Orthorhombic Pt6Pd5Ga from first principles

The starting structure is a calculated one from the Alexandria database (agm006132114).

Method
VASP relaxed the cell in r2SCAN, with PBE PAW potentials (Ga_d, Pd, Pt), a 450 eV cutoff, Gaussian smearing of 0.1 eV. A copy was also relaxed with PBEsol (VASP) and the machine-learned potential PET-OMat-S.

Computing times, on virtual CPUs of a shared Intel Xeon server
Method | k-points | One run
r2SCAN (VASP) | 9×9×9 | not given
r2SCAN (GPAW) | 9×9×9 | 34 min on 8 CPUs
PBEsol (VASP) | 9×9×9 | not given
mBEEF (VASP) | 9×9×9 | not given
PET-OMat-S | n/a | under 1 s on 1 CPU
One run is the wall time to compute the 12-atom cell from scratch, at fixed geometry with those k-points, plus any analysis of its bands, orbitals and charges, which differs between methods.

The density of states is a broadened average over interpolated bands, and can be 20% or more from the value at the Fermi level itself.

Properties
Property | r2SCAN | PBEsol | PET-OMat-S
Formation energy (eV/atom) | −0.184 | −0.176 | −0.179
Volume per atom (Å³) | 15.03 | 14.68 | 15.33
Bulk modulus (GPa) | n/a | n/a | 200
Density of states within 0.4 eV of E_F (states/eV per atom) | 1.16 | 1.20 | n/a

It has no band gap in r2SCAN, and the states at the Fermi level are mainly Pt d and Pd d.

Stability
At 0 K, PET-OMat-S finds no imaginary vibration in a supercell of 24 atoms.

Structure
The crystal is orthorhombic (Immm). Its primitive cell in extended XYZ format, in Å:
12
Lattice="3.8965 0 0 -1.9482 3.9376 5.8759 1.9482 -3.9376 5.8759" pbc="T T T"
Ga 1.948 0 5.876
Pd 0 0 0
Pd 0 0 3.946
Pd 0 0 7.806
Pd 1.948 0 1.94
Pd 1.948 0 9.812
Pt 0 1.924 5.876
Pt 3.896 -1.924 5.876
Pt 1.948 -1.948 7.823
Pt 1.948 1.948 3.929
Pt 1.948 1.948 7.823
Pt 1.948 -1.948 3.929